Relaxed structures: Zn4Sn2SiGeO12

Hydrostatic pressure was applied to Zn4Sn2SiGeO12. The atoms and the lattice relaxed at each pressure.

Zn4Sn2SiGeO12 (R3), at 2.5 GPa, relaxed in PBE:
{"group": "R3", "cell": {"a": 5.149, "c": 27.047}, "sites": [["Ge", "3a", 0, 0, 0.2505], ["O", "9b", 0.0162, 0.6315, 0.3831], ["O", "9b", 0.0386, 0.7045, 0.2143], ["O", "9b", 0.051, 0.3662, 0.9629], ["O", "9b", 0.0609, 0.3753, 0.4601], ["Si", "3a", 0, 0, 0.7507], ["Sn", "3a", 0, 0, 0.0008], ["Sn", "3a", 0, 0, 0.4971], ["Zn", "3a", 0, 0, 0.1098], ["Zn", "3a", 0, 0, 0.3627], ["Zn", "3a", 0, 0, 0.6092], ["Zn", "3a", 0, 0, 0.8609]]}

Zn4Sn2SiGeO12 (R3), at 5 GPa, relaxed in PBE:
{"group": "R3", "cell": {"a": 5.132, "c": 26.894}, "sites": [["Ge", "3a", 0, 0, 0.2505], ["O", "9b", 0.0163, 0.6317, 0.383], ["O", "9b", 0.0386, 0.7045, 0.2142], ["O", "9b", 0.051, 0.3662, 0.9628], ["O", "9b", 0.0608, 0.3754, 0.4601], ["Si", "3a", 0, 0, 0.7507], ["Sn", "3a", 0, 0, 0.0008], ["Sn", "3a", 0, 0, 0.497], ["Zn", "3a", 0, 0, 0.11], ["Zn", "3a", 0, 0, 0.3628], ["Zn", "3a", 0, 0, 0.6093], ["Zn", "3a", 0, 0, 0.8611]]}

Zn4Sn2SiGeO12 (R3), at 10 GPa, relaxed in PBE:
{"group": "R3", "cell": {"a": 5.101, "c": 26.609}, "sites": [["Ge", "3a", 0, 0, 0.2504], ["O", "9b", 0.0166, 0.6322, 0.3829], ["O", "9b", 0.0386, 0.7047, 0.2141], ["O", "9b", 0.051, 0.3662, 0.9628], ["O", "9b", 0.0608, 0.3757, 0.4601], ["Si", "3a", 0, 0, 0.7506], ["Sn", "3a", 0, 0, 0.0009], ["Sn", "3a", 0, 0, 0.4969], ["Zn", "3a", 0, 0, 0.1105], ["Zn", "3a", 0, 0, 0.3629], ["Zn", "3a", 0, 0, 0.6097], ["Zn", "3a", 0, 0, 0.8614]]}
